ScAl2B5As8 (Cm)

ScAl2B5As8 was derived from Al3B5N8 (Cm; itself made from BN by substitution) by replacing 33.3% of the Al by Sc in an ordered pattern, then replacing N by As.

VASP relaxed the cell in r2SCAN, with PBE PAW potentials (B, Al, Sc_sv, As), a 520 eV cutoff, Gaussian smearing of 0.02 eV. A copy was also relaxed with PBEsol (VASP) and the machine-learned potential PET-OMAD-S.

Computing times, on virtual CPUs of a shared Intel Xeon server
Method | k-points | One run
r2SCAN (VASP) | 4×4×4 | not given
r2SCAN (GPAW) | 4×4×4 | 11 min on 8 CPUs
PBEsol (VASP) | 4×4×4 | not given
SCAN (GPAW) | 4×4×4 | 9.9 min on 8 CPUs
PET-OMAD-S | n/a | under 1 s on 1 CPU
One run is the wall time to compute the 16-atom cell from scratch, at fixed geometry with those k-points, plus any analysis of its bands, orbitals and charges, which differs between methods.

Band gap (eV): r2SCAN gives 0.40, PBEsol gives 0.14
Formation energy (eV/atom): r2SCAN gives −0.048, PBEsol gives 0.052, PET-OMAD-S gives 0.049
Volume per atom (Å³): r2SCAN gives 17.23, PBEsol gives 16.83, PET-OMAD-S gives 16.77
Bulk modulus (GPa): PET-OMAD-S gives 80
Harmonic-mean electron mass (m_e): r2SCAN gives 0.256
Harmonic-mean hole mass (m_e): r2SCAN gives 0.23

In r2SCAN the gap is direct; the valence edge is mainly As p.

At 0 K, PET-OMAD-S finds no imaginary vibration in a supercell of 32 atoms.

The crystal is monoclinic, Cm (No. 8), with a = 12.415 Å, b = 7.330 Å, c = 6.524 Å, β = 111.8°. Its sites are B 4b (0.2403, 0.270, 0.990), 2a (0.7492, 0, 0.500), 4b (0.4984, 0.261, 0.490); As 2a (0.7993, 0, 0.851), 2a (0.2924, 0, 0.932), 4b (0.3078, 0.286, 0.343), 4b (0.0587, 0.252, 0.841), 2a (0.0752, 0, 0.410), 2a (0.5656, 0, 0.399); Sc 2a (0.3071, 0, 0.556); Al 2a (0.0049, 0, 0.014), 2a (0.4959, 0, 0.010).